Relaxed structures: Ge3Si3N8

One point defect at a time was put into Ge3Si3N8: Si vacancy (site 1 of 3); Si vacancy (site 3 of 3). The perfect cell has 28 atoms. Its lattice was held, and the atoms relaxed.

A neutral Si vacancy (site 1 of 3) in Ge3Si3N8 (Pm), 28-atom cell, spin-polarized, relaxed in PBEsol (GPAW):
27
Lattice="0 -6.0126 0 7.8578 0 0.0313 -3.9018 3.0063 6.8171" pbc="T T T"
N 5.338 -3.011 0.131
N 5.338 0.005 0.131
Ge 5.222 -4.509 1.173
Ge 5.341 -1.503 1.16
Si 2.354 -1.503 1.582
N 1.548 -2.945 2.046
N 1.548 -0.062 2.046
N -1.068 -4.509 2.169
N -1.077 -1.503 2.254
N 3.921 -1.503 2.345
N 3.88 -4.509 2.43
Ge -0.15 -3.02 2.711
Ge -0.15 0.014 2.711
Si 4.124 -1.503 4.088
Si 4.102 1.503 4.153
N 0.072 -3.034 4.548
N 0.072 0.028 4.548
N 4.912 -3.001 4.59
N 4.912 -0.005 4.59
N 2.509 -1.503 4.788
N 2.515 1.503 4.868
Si 1.672 -3.005 5.227
Si 1.672 -0.002 5.227
Ge -1.423 -2.98 5.665
Ge -1.423 -0.027 5.665
N -1.262 -1.503 6.721
N -1.418 1.503 6.674

A neutral Si vacancy (site 3 of 3) in Ge3Si3N8 (Pm), 28-atom cell, spin-polarized, relaxed in PBEsol (GPAW):
27
Lattice="0 -6.0126 0 7.8578 0 0.0313 -3.9018 3.0063 6.8171" pbc="T T T"
N 5.493 -3.006 0.068
N 5.341 0 0.144
Ge 5.335 -4.481 1.138
Ge 5.335 -1.531 1.138
Si 2.308 -4.512 1.665
Si 2.308 -1.501 1.665
N 1.507 -3.006 2.062
N 1.522 0 2.103
N -1.066 -4.522 2.259
N 3.908 -4.521 2.315
N -1.066 -1.49 2.259
N 3.908 -1.491 2.315
Ge -0.202 -3.006 2.761
Ge -0.172 0 2.832
Si 4.153 -1.517 4.034
Si 4.153 1.517 4.034
N 5.024 -3.006 4.501
N 0.056 -3.006 4.588
N 4.887 0 4.571
N 2.587 -1.691 4.705
N 0.034 0 4.671
N 2.587 1.691 4.705
Si 1.659 -3.006 5.254
Ge -1.432 -3.006 5.69
Ge -1.5 0 5.7
N -1.488 -1.508 6.742
N -1.488 1.508 6.742
